Relaxed structures: TiWPd2Si4

In TiWPd2Si4, one Pd atom in 8 (14-fold site) was replaced by Cu or Cd. All runs used one cell of 32 atoms, in which the atoms and the lattice relaxed.

Cu substituting for Pd (14-fold site) in TiWPd2Si4 (P4/mmm), 1 in 8, relaxed in PBEsol (VASP):
{"group": "I4/mmm", "cell": {"a": 8.234, "c": 12.994}, "sites": [["Cu", "2b", 0, 0, 0.5], ["Pd", "2a", 0, 0, 0], ["Pd", "4c", 0, 0.5, 0], ["Pd", "4d", 0, 0.5, 0.25], ["Pd", "4e", 0, 0, 0.2371], ["Si", "16n", 0, 0.2435, 0.3659], ["Si", "16n", 0, 0.2542, 0.1258], ["Ti", "8h", 0.2361, 0.2361, 0.5], ["W", "8f", 0.25, 0.25, 0.25]]}

Cd substituting for Pd (14-fold site) in TiWPd2Si4 (P4/mmm), 1 in 8, relaxed in PBEsol (VASP):
{"group": "I4/mmm", "cell": {"a": 8.277, "c": 13.128}, "sites": [["Cd", "2b", 0, 0, 0.5], ["Pd", "2a", 0, 0, 0], ["Pd", "4c", 0, 0.5, 0], ["Pd", "4d", 0, 0.5, 0.25], ["Pd", "4e", 0, 0, 0.2477], ["Si", "16n", 0, 0.2472, 0.1277], ["Si", "16n", 0, 0.2619, 0.3648], ["Ti", "8h", 0.2431, 0.2431, 0.5], ["W", "8f", 0.25, 0.25, 0.25]]}
